Relaxed structures: Cs2S3

In Cs2S3, every Cs atom was replaced by K or Rb. Each began in the structure of Cs2S3, and the atoms and the lattice relaxed within its symmetry.

K2S3 (Cmc21), relaxed in PBEsol (GPAW):
{"group": "Cmc2_1", "cell": {"a": 7.151, "b": 9.977, "c": 7.254}, "sites": [["K", "4a", 0, 0.102, 0.464], ["K", "4a", 0, 0.4193, 0.6917], ["S", "4a", 0, 0.2042, 0.011], ["S", "8b", 0.234, 0.1609, 0.8464]]}

Rb2S3 (Cmc21), relaxed in PBEsol (GPAW):
{"group": "Cmc2_1", "cell": {"a": 7.355, "b": 10.471, "c": 7.586}, "sites": [["Rb", "4a", 0, 0.1028, 0.4644], ["Rb", "4a", 0, 0.4209, 0.6934], ["S", "4a", 0, 0.2031, 0.0038], ["S", "8b", 0.2284, 0.1613, 0.8489]]}

Rb2S3 (Cmc21), held on the lattice of Cs2S3, relaxed in PBEsol (GPAW):
{"group": "Cmc2_1", "cell": {"a": 7.571, "b": 10.991, "c": 7.953}, "sites": [["Rb", "4a", 0, 0.1062, 0.4605], ["Rb", "4a", 0, 0.4062, 0.7006], ["S", "4a", 0, 0.1917, 0.9964], ["S", "8b", 0.2246, 0.1538, 0.851]]}
